Al3Ga4P6As (R3m)

This crystal was built from In3Ga4P6As (R3m; itself made from GaP by substitution) by replacing In by Al.

Method
The geometry is from r2SCAN (VASP, 450 eV cutoff) under symmetry constraints. Single-point runs followed with G0W0@HSE06 (VASP).

Computing times, on virtual CPUs of a shared Intel Xeon server
Method | k-points | One run
r2SCAN (VASP) | 9×9×9 | 2.7 min on 12 CPUs
r2SCAN0 (VASP) | 4×4×4 | 42 min on 16 CPUs
HSE06 (VASP) | 5×5×5 | 84 min on 16 CPUs
G0W0@HSE06 (VASP) | 3×3×3 | 87 min on 16 CPUs
evGW0@r2SCAN (VASP) | 3×3×3 | 23 min on 16 CPUs
One run is the wall time to compute the 14-atom cell from scratch, at fixed geometry with those k-points, plus any analysis of its bands, orbitals and charges, which differs between methods. Semilocal runs correct the energies, forces and stresses of r2SCAN0 (VASP) for a coarse k-mesh, and a single run's time leaves them out.

The G0W0@HSE06 k-mesh misses a band edge, which was reached by a step of 0.43 eV along the r2SCAN bands. The formation energy's elemental references include orthorhombic P.

Structure
The crystal is trigonal (R3m). Its primitive cell in extended XYZ format, in Å:
14
Lattice="-1.9408 3.3616 0 1.9408 3.3616 0 0 -2.2411 -22.1819" pbc="T T T"
P 0 4.482 -19.836
P 0 0 -16.695
P 0 4.482 -10.24
P 0 0 -7.095
P 0 2.241 -3.949
P 0 4.482 -0.804
Ga 0 0 -0.021
Ga 0 2.241 -15.915
Ga 0 4.482 -12.595
Ga 0 0 -9.464
As 0 2.241 -13.469
Al 0 0 -19.063
Al 0 2.241 -6.321
Al 0 4.482 -3.169

Properties
Method | Band gap (eV) | Formation energy (eV/atom) | Volume per atom (Å³) | Harmonic-mean electron mass (m_e)
r2SCAN | 1.44 | −0.604 | 20.67 | 0.376
G0W0@HSE06 | 1.98 | n/a | n/a | n/a

In r2SCAN the gap is indirect; the conduction edge is mainly P s, Ga p and Al p. The self-consistent evGW0@r2SCAN in the program VASP gives a band gap of 1.85 eV. r2SCAN0 typically makes a semiconductor's gap 0.7 eV too wide. The hybrid r2SCAN0 in the program VASP disagrees on the band gap, giving 2.68 eV. The tight-binding model GFN1-xTB disagrees on the volume per atom, giving 22.13 Å³.

Stability
At 0 K, the machine-learned potential MACE-MPA-0 finds no imaginary vibration in a supercell of 56 atoms.